Relaxed structures: AuFeSe2

Films of AuFeSe2 with (11-20) faces were cut to different thicknesses. Each has the bulk's composition, and bare surfaces. Indices refer to the conventional cell of the ordered crystal (R3m). On the cubic axes of the simpler crystal in which Fe and Au aren't told apart, (11-20) is of the type {110}. The in-plane lattice was held at the bulk's, and all atoms relaxed.

The (11-20) surface of AuFeSe2 (R3m), 4.1 Å film, spin-polarized, relaxed in PBE (GPAW):
8
Lattice="7.0251 0.0002 0 -2.4104 6.7072 0 0 0 15.0576" pbc="T T F"
Se 3.472 2.84 6.414
Se -0.338 5.545 6.414
Fe 2.773 0.839 7.548
Au 5.682 2.514 7.53
Fe 1.567 4.192 7.51
Au 4.476 5.868 7.528
Se 0.868 2.191 8.644
Se 2.266 6.194 8.644

The (11-20) surface of AuFeSe2 (R3m), 6.2 Å film, spin-polarized, relaxed in PBE (GPAW) (doubtful: the cells may differ in a second way, such as a distortion that only some of them made, so their differences needn't come from the stated change):
12
Lattice="7.0251 0.0002 0 -2.4104 6.7072 0 0 0 17.1153" pbc="T T F"
Se -1.205 6.143 6.085
Se 3.629 2.297 6.511
Au -1.366 3.799 6.877
Fe 3.091 0.161 7.323
Fe 2.389 2.3 8.558
Se 0.06 2.487 8.558
Se 2.415 5.798 8.558
Au -1.882 6.535 8.558
Fe 3.091 0.161 9.793
Au -1.366 3.799 10.238
Se 3.629 2.297 10.604
Se -1.205 6.143 11.03

The (11-20) surface of AuFeSe2 (R3m), 8.2 Å film, spin-polarized, relaxed in PBE (GPAW) (doubtful: the cells may differ in a second way, such as a distortion that only some of them made, so their differences needn't come from the stated change):
16
Lattice="7.0251 0.0002 0 -2.4104 6.7072 0 0 0 19.1729" pbc="T T F"
Se -0.65 5.94 6.731
Se 3.628 1.924 6.799
Au 5.061 3.914 7.423
Au 4.577 6.671 8.443
Fe 2.665 3.13 8.499
Fe 2.736 0.443 8.598
Se 0.447 2.591 8.556
Se 2.301 5.57 8.691
Se 3.506 2.217 10.482
Fe 1.531 3.796 10.575
Se -0.759 5.945 10.616
Au 5.783 3.318 10.73
Fe 1.46 6.483 10.674
Au 6.267 0.56 11.749
Se 0.555 2.586 12.442
Se 2.423 5.277 12.374
